IrNiCu2Ag3 (Cm)

This crystal was modelled from CoNiCu5 (Cm; itself made from Cu by substitution) by replacing Co by Ir, then replacing 60% of the Cu by Ag in an ordered pattern.

The geometry is from r2SCAN (our DFT code, 500 eV cutoff) under symmetry constraints. Values from the hybrid HSE06 (our DFT code), PBEsol (our DFT code) and the machine-learned potential MACE-MPA-0 follow a separate relaxation.

Computing times, on virtual CPUs of a shared AMD EPYC server
Method | k-points | One run
r2SCAN (our DFT code) | 15×15×5 | 3 min on 2 CPUs
r2SCAN (VASP) | 15×15×5 | not given
PBEsol (our DFT code) | 15×15×5 | 3.9 min on 1 CPU
r2SCAN-L (VASP) | 15×15×5 | not given
r2SCAN+rVV10 (our DFT code) | 15×15×5 | 1.8 min on 2 CPUs
HISS (our DFT code) | 12×12×4 | 2.5 min on 12 CPUs
HSE06 (our DFT code) | 12×12×4 | 1.8 min on 12 CPUs
MACE-MPA-0 | n/a | under 1 s on 1 CPU
One run is the wall time to compute the 7-atom cell from scratch, at fixed geometry with those k-points, plus any analysis of its bands, orbitals and charges, which differs between methods.

The properties listed below are for a state with no moment on Ni. HSE06 tends to make a metal's bands too wide and its moments too large, so a GGA is often nearer to measurement. The density of states is a broadened average over interpolated bands, and can be 20% or more from the value at the Fermi level itself.

Formation energy (eV/atom): r2SCAN gives 0.281, HSE06 gives 0.302, PBEsol gives 0.260, MACE-MPA-0 gives 0.252
Volume per atom (Å³): r2SCAN gives 14.19, HSE06 gives 14.43, PBEsol gives 13.87, MACE-MPA-0 gives 14.74
Bulk modulus (GPa): MACE-MPA-0 gives 124
Density of states within 0.4 eV of E_F (states/eV per atom): r2SCAN gives 0.73, HSE06 gives 0.42, PBEsol gives 0.79

It has no band gap in r2SCAN, and the states at the Fermi level are mainly Ir d and Ni d. It has none in HISS or HSE06 either.

At 0 K, MACE-MPA-0 finds a vibration that is very soft or unstable. In r2SCAN it is unstable against its elements.

data_IrNiCu2Ag3
_symmetry_space_group_name_H-M 'Cm'
_symmetry_Int_Tables_number 8
_cell_length_a 9.345
_cell_length_b 2.689
_cell_length_c 7.907
_cell_angle_alpha 90
_cell_angle_beta 91.3
_cell_angle_gamma 90
loop_
_atom_site_label
_atom_site_fract_x
_atom_site_fract_y
_atom_site_fract_z
Ir1 0.3011 0 0.1329
Ni1 0.4416 0 0.7271
Cu1 0.001 0 0.9869
Ag1 0.5745 0 0.2824
Ag2 0.8454 0 0.4539
Cu2 0.1188 0 0.5773
Ag3 0.7176 0 0.8395